LaNi2BiSi (I4mm)

LaNi2BiSi was derived from LaNi2SnGe (I4mm; itself made from LaNi2Sn2 by substitution) by replacing Ge by Si, then replacing Sn by Bi.

How was it computed?
We optimised the atoms and lattice with plane-wave PBE in VASP, keeping the symmetry. For comparison we relaxed it with the machine-learned potential PET-OMat-S and PBEsol (our DFT code).

Computing times, on virtual CPUs of a shared Intel Xeon (Granite Rapids) server
Method | k-points | One run
PBE (VASP) | 9×9×9 | not given
PBEsol (our DFT code) | 9×9×9 | 30 s on 1 CPU
r2SCAN (our DFT code) | 9×9×9 | 2 min on 1 CPU
PET-OMat-S | n/a | under 1 s on 1 CPU
One run is the wall time to compute the 5-atom cell from scratch, at fixed geometry with those k-points, plus any analysis of its bands, orbitals and charges, which differs between methods.

A machine-learned potential finds that this structure, once disturbed, distorts and gains at least 9 meV per atom. The density of states is a broadened average over interpolated bands, and can be 20% or more from the value at the Fermi level itself. The properties listed below are for a state with no moment on Ni.

Where are the atoms?
Tetragonal, I4mm (No. 107), with a = 4.297 Å, c = 10.602 Å
Ni 4b (0, 1/2, 0.2299)
Si 2a (0, 0, 0.6488)
Bi 2a (0, 0, 0.3752)
La 2a (0, 0, 0.0161)

What does the calculation predict?
Formation energy (eV/atom): PBE gives −0.568, PET-OMat-S gives −0.542, PBEsol gives −0.599
Volume per atom (Å³): PBE gives 19.58, PET-OMat-S gives 19.50, PBEsol gives 18.73
Density of states at E_F (states/eV per atom): PBE gives 0.60, PBEsol gives 0.57

It has no band gap in PBE.

What is known of its stability?
At 0 K, PET-OMat-S finds it unstable, with imaginary vibration at the zone centre (down to 35i cm⁻¹).